Relaxed structures: Y2IrGe

Films of Y2IrGe were cut with (010) or (100) faces. Each has the bulk's composition, and bare surfaces. Indices refer to the conventional cell of the ordered crystal (P21/m). The in-plane lattice was held at the bulk's, and all atoms relaxed.

Y2IrGe (P21/m), relaxed in PBEsol:
{"group": "P2_1/m", "cell": {"a": 5.735, "b": 4.101, "c": 7.908, "beta": 110.87}, "sites": [["Ge", "2e", 0.373, 0.25, 0.7071], ["Ir", "2e", 0.142, 0.75, 0.7862], ["Y", "2e", 0.1862, 0.75, 0.4115], ["Y", "2e", 0.2709, 0.25, 0.058]]}

The (010) surface of Y2IrGe (P21/m), 8.2 Å film, relaxed in r2SCAN:
16
Lattice="8.0628 0.0034 0 -2.0803 5.4204 0 0 0 19.1516" pbc="T T F"
Ge 1.098 3.364 6.397
Y 6.21 3.761 6.549
Y 3.035 0.974 6.575
Ir 5.954 0.879 6.652
Y -0.075 1.426 8.483
Y 3.059 4.403 8.493
Ir -0.049 4.644 8.461
Ge 4.962 2.009 8.625
Ge 1.02 3.414 10.526
Ir 6.032 0.78 10.691
Y 2.923 1.021 10.659
Y 6.057 3.998 10.669
Ir 0.028 4.545 12.499
Y -0.228 1.662 12.603
Y 2.947 4.45 12.576
Ge 4.884 2.06 12.754

The (010) surface of Y2IrGe (P21/m), 8.2 Å film, relaxed in PBEsol:
16
Lattice="7.9079 0.0001 0 -2.0426 5.3585 0 0 0 19.1516" pbc="T T F"
Ge 1.082 3.325 6.401
Y 6.046 3.723 6.548
Y 2.993 0.964 6.573
Ir 5.867 0.843 6.664
Y -0.059 1.413 8.485
Y 3.004 4.346 8.51
Ir -0.044 4.574 8.457
Ge 4.864 1.989 8.631
Ge 1.001 3.37 10.521
Y 2.862 1.012 10.641
Ir 5.91 0.785 10.694
Y 5.924 3.946 10.667
Ir -0.001 4.515 12.487
Y -0.18 1.636 12.604
Y 2.873 4.394 12.579
Ge 4.783 2.033 12.75

The (100) surface of Y2IrGe (P21/m), 10.7 Å film, relaxed in r2SCAN:
16
Lattice="4.1029 0 0 0 8.0628 0 0 0 22.3561" pbc="T T F"
Ge 3.077 0.974 6.586
Y 3.077 6.125 7.047
Y 1.026 3.013 7.522
Ir 1.026 8 7.585
Ir 3.077 4.034 9.106
Y 3.077 0.858 9.556
Y 1.026 5.861 9.936
Ge 1.026 2.854 10.496
Ge 3.077 7.023 11.86
Y 3.077 4.017 12.42
Y 1.026 0.957 12.8
Ir 1.026 5.843 13.25
Ir 3.077 1.877 14.771
Y 3.077 6.865 14.834
Y 1.026 3.752 15.309
Ge 1.026 0.841 15.77

The (100) surface of Y2IrGe (P21/m), 10.7 Å film, relaxed in PBEsol:
16
Lattice="4.101 0 0 0 7.9079 0 0 0 22.3561" pbc="T T F"
Ge 3.076 0.999 6.619
Y 3.076 6.016 7.108
Y 1.025 2.964 7.541
Ir 1.025 7.843 7.676
Ir 3.076 3.939 9.147
Y 3.076 0.831 9.569
Y 1.025 5.774 9.964
Ge 1.025 2.801 10.486
Ge 3.076 6.887 11.87
Y 3.076 3.914 12.393
Y 1.025 0.949 12.787
Ir 1.025 5.749 13.209
Ir 3.076 1.845 14.681
Y 3.076 6.724 14.815
Y 1.025 3.672 15.248
Ge 1.025 0.781 15.737
